Computed properties of Hg4As5P3 (P1)

Hg4As5P3 was derived from HgP2 (Pna21) by replacing 62.5% of the P by As in an ordered pattern.

How was it computed?
The DFT code relaxed the cell in r2SCAN, with the DFT code's soft PAW datasets, plane waves to 500 eV, Gaussian smearing of 0.02 eV. A copy was also relaxed with the hybrid HSE06 and PBEsol.

Computing times, on virtual CPUs of a shared AMD EPYC server
Method | k-points | One run
r2SCAN | 3×5×5 | 3.5 min on 1 CPU
PBEsol | 3×5×5 | 2.1 min on 1 CPU
r2SCAN+D4 | 3×5×5 | 2 min on 1 CPU
HSE06 | 2×3×3 | 1.8 min on 2 CPUs
HISS | 2×3×3 | 1.8 min on 2 CPUs
One run is the wall time to compute the 12-atom cell from scratch, at fixed geometry with those k-points, plus any analysis of its bands, orbitals and charges, which differs between methods. Semilocal runs correct the energies, forces and stresses of HSE06 and HISS for a coarse k-mesh, and a single run's time leaves them out.

Spin-orbit coupling is left out of the properties listed below, though the crystal holds Hg. The formation energy's elemental references include orthorhombic P. The HSE06 k-mesh is coarse, which can put its gap about 0.05 eV off.

Where are the atoms?
The crystal is triclinic (P1). Its primitive cell in extended XYZ format, in Å:
12
Lattice="-0.0038 -0.0035 -10.2115 -0.0023 5.6247 0.0019 5.4121 -0.0022 0.0021" pbc="T T T"
As 4.556 1.451 -0.099
As 3.467 3.226 -1.294
As 0.833 2.47 -8.879
As 0.812 0.403 -3.835
As 3.503 5.233 -6.38
P 1.81 4.144 -10.119
P 1.827 4.331 -5.013
P 4.523 1.3 -5.185
Hg 0.062 4.936 -1.577
Hg 2.676 0.572 -8.689
Hg 2.736 2.267 -3.634
Hg 0.017 3.385 -6.545

What does the calculation predict?
Property | r2SCAN | HSE06 | PBEsol
Band gap (eV) | 0.85 | 1.25 | 0.62
Formation energy (eV/atom) | 0.038 | −0.002 | 0.065
Volume per atom (Å³) | 25.90 | 25.84 | 25.39
Bulk modulus (GPa) | n/a | 54 | 55
Harmonic-mean electron mass (m_e) | n/a | n/a | 0.123

In r2SCAN the valence edge is mainly As p and P p. The hybrid HISS in a DFT program disagrees on the band gap, giving 1.65 eV.

What is known of its stability?
At 0 K, r2SCAN finds no imaginary vibration at the zone centre. In r2SCAN it is unstable against its elements.